GePb3C6 (R3m)

GePb3C6 was built from GeSi3C6 (R3m; itself made from C by substitution) by replacing Si by Pb.

rev-vdW-DF2: plane-wave DFT (VASP), gave the structure

Computing times, on virtual CPUs of a shared server
Method | k-points | One run
rev-vdW-DF2 (VASP) | 14×14×14 | 3.9 min on 12 CPUs
r2SCAN+rVV10 (VASP) | 14×14×14 | 21 min on 16 CPUs
One run is the wall time to compute the 10-atom cell from scratch, at fixed geometry with those k-points, plus any analysis of its bands, orbitals and charges, which differs between methods.

An atom moved by 1.0 Å as the cell relaxed, so its bonds may not be those that it was built with. A machine-learned potential finds that this structure, once disturbed, distorts and gains at least 499 meV per atom. The density of states is a broadened average over interpolated bands, and can be 20% or more from the value at the Fermi level itself. The formation energy's elemental references include diamond-cubic C.

Formation energy (eV/atom): rev-vdW-DF2 gives 1.142
Volume per atom (Å³): rev-vdW-DF2 gives 14.69
Density of states at E_F (states/eV per atom): rev-vdW-DF2 gives 0.19

It has no band gap in rev-vdW-DF2, and the states at the Fermi level are mainly Pb p and C p. Local-orbital LDA in the program CP2K disagrees on the volume per atom, giving 13.63 Å³.

In rev-vdW-DF2 it is unstable against its elements.

The crystal is trigonal (R3m). Its primitive cell in fractional coordinates:
a, b, c = 3.049, 3.049, 18.332 Å; α, β, γ = 94.77°, 90°, 60°
C 0.5662 0.8676 0.3013
C 0.2244 0.5512 0.3269
C 0.8405 0.3191 0.4786
C 0.8136 0.3728 0.5593
C 0.4689 0.0623 0.5934
C 0.4434 0.1133 0.6699
Pb 0.0123 0.9755 0.9632
Pb 0.6107 0.7786 0.1679
Pb 0.0818 0.8364 0.7546
Ge 0.1884 0.6232 0.4348